Relaxed structures: TiTa2W5

One point defect at a time was put into TiTa2W5: Ti vacancy; W-on-Ti antisite; W vacancy (next to 8 W). The perfect cell has 32 atoms. Its lattice was held, and the atoms relaxed.

A neutral Ti vacancy in TiTa2W5 (I4/mmm), 32-atom cell, relaxed in r2SCAN:
{"group": "I4/mmm", "cell": {"a": 9.032, "c": 12.797}, "sites": [["Ta", "8f", 0.25, 0.25, 0.25], ["Ta", "8h", 0.2486, 0.2486, 0.5], ["Ti", "2b", 0, 0, 0.5], ["Ti", "4d", 0, 0.5, 0.25], ["W", "4c", 0, 0.5, 0], ["W", "4e", 0, 0, 0.251], ["W", "16n", 0, 0.2426, 0.1218], ["W", "16n", 0, 0.2529, 0.3739]]}

A neutral Ti vacancy in TiTa2W5 (I4/mmm), 32-atom cell, relaxed in PBEsol:
{"group": "I4/mmm", "cell": {"a": 8.981, "c": 12.725}, "sites": [["Ta", "8f", 0.25, 0.25, 0.25], ["Ta", "8h", 0.2489, 0.2489, 0.5], ["Ti", "2b", 0, 0, 0.5], ["Ti", "4d", 0, 0.5, 0.25], ["W", "4c", 0, 0.5, 0], ["W", "4e", 0, 0, 0.251], ["W", "16n", 0, 0.2432, 0.122], ["W", "16n", 0, 0.2526, 0.374]]}

A neutral W-on-Ti antisite in TiTa2W5 (I4/mmm), 32-atom cell, relaxed in r2SCAN:
{"group": "I4/mmm", "cell": {"a": 9.032, "c": 12.797}, "sites": [["Ta", "8f", 0.25, 0.25, 0.25], ["Ta", "8h", 0.2489, 0.2489, 0.5], ["Ti", "2b", 0, 0, 0.5], ["Ti", "4d", 0, 0.5, 0.25], ["W", "2a", 0, 0, 0], ["W", "4c", 0, 0.5, 0], ["W", "4e", 0, 0, 0.2509], ["W", "16n", 0, 0.2486, 0.1241], ["W", "16n", 0, 0.2506, 0.3745]]}

A neutral W-on-Ti antisite in TiTa2W5 (I4/mmm), 32-atom cell, relaxed in PBEsol:
{"group": "I4/mmm", "cell": {"a": 8.981, "c": 12.725}, "sites": [["Ta", "8f", 0.25, 0.25, 0.25], ["Ta", "8h", 0.2491, 0.2491, 0.5], ["Ti", "2b", 0, 0, 0.5], ["Ti", "4d", 0, 0.5, 0.25], ["W", "2a", 0, 0, 0], ["W", "4c", 0, 0.5, 0], ["W", "4e", 0, 0, 0.2508], ["W", "16n", 0, 0.249, 0.1243], ["W", "16n", 0, 0.2505, 0.3746]]}

A neutral W vacancy (next to 8 W) in TiTa2W5 (I4/mmm), 32-atom cell, relaxed in r2SCAN:
{"group": "I4/mmm", "cell": {"a": 9.032, "c": 12.797}, "sites": [["Ta", "8f", 0.25, 0.25, 0.25], ["Ta", "8h", 0.2492, 0.2492, 0], ["Ti", "4c", 0, 0.5, 0], ["Ti", "4e", 0, 0, 0.2471], ["W", "2a", 0, 0, 0], ["W", "4d", 0, 0.5, 0.25], ["W", "16n", 0, 0.2447, 0.3778], ["W", "16n", 0, 0.2521, 0.126]]}

A neutral W vacancy (next to 8 W) in TiTa2W5 (I4/mmm), 32-atom cell, relaxed in PBEsol:
{"group": "I4/mmm", "cell": {"a": 8.981, "c": 12.725}, "sites": [["Ta", "8f", 0.25, 0.25, 0.25], ["Ta", "8h", 0.2496, 0.2496, 0], ["Ti", "4c", 0, 0.5, 0], ["Ti", "4e", 0, 0, 0.2475], ["W", "2a", 0, 0, 0], ["W", "4d", 0, 0.5, 0.25], ["W", "16n", 0, 0.245, 0.3774], ["W", "16n", 0, 0.2518, 0.1257]]}
